Computed properties of Cu2HgHfSe4 (I-42m)

Cu2HgHfSe4 was built from Cu2HgSnSe4 (I-42m) by replacing Sn by Hf.

Method
PBEsol: plane-wave DFT (VASP), gave the structure
SevenNet-0: machine-learned potential, relaxed for itself

Computing times, on virtual CPUs of a shared server
Method | k-points | One run
PBEsol (VASP) | 6×6×6 | 3.4 min on 1 CPU
SevenNet-0 | n/a | under 1 s on 1 CPU
One run is the wall time to compute the 8-atom cell from scratch, at fixed geometry with those k-points, plus any analysis of its bands, orbitals and charges, which differs between methods.

Spin-orbit coupling is left out of the properties listed below, though the crystal holds Hg.

Structure
The crystal is tetragonal (I-42m). Its primitive cell in POSCAR format:
Cu2HgHfSe4
1.0
-2.888 2.888 5.7169
2.888 -2.888 5.7169
2.888 2.888 -5.7169
Cu Se Hf Hg
2 4 1 1
Direct
0.75 0.25 0.5
0.25 0.75 0.5
0.4003 0.4003 0.5212
0.8791 0.8791 0.4788
0.5997 0.1209 0
0.1209 0.5997 0
0.5 0.5 0
0 0 0

Hf has 4 Se at 2.53 Å; Cu has 4 Se at 2.40 Å; Hg has 4 Se at 2.66 Å.

Stability
At 0 K, PBEsol finds no imaginary vibration at the zone centre, though SevenNet-0 finds a vibration that is very soft or unstable.

Properties
Band gap (eV): PBEsol gives 0.40
Formation energy (eV/atom): PBEsol gives −0.466, SevenNet-0 gives −0.490
Volume per atom (Å³): PBEsol gives 23.84, SevenNet-0 gives 25.52
Bulk modulus (GPa): PBEsol gives 67, SevenNet-0 gives 51
Harmonic-mean electron mass (m_e): PBEsol gives 0.394
Shear modulus (GPa): PBEsol gives 13, SevenNet-0 gives 10
Debye temperature from elasticity (K): PBEsol gives 158, SevenNet-0 gives 138
Highest TO phonon at Γ (cm⁻¹): PBEsol gives 237, SevenNet-0 gives 211

In PBEsol the gap is indirect; the valence edge is mainly Cu d and Se p; the conduction edge is mainly Hf d and Hg s.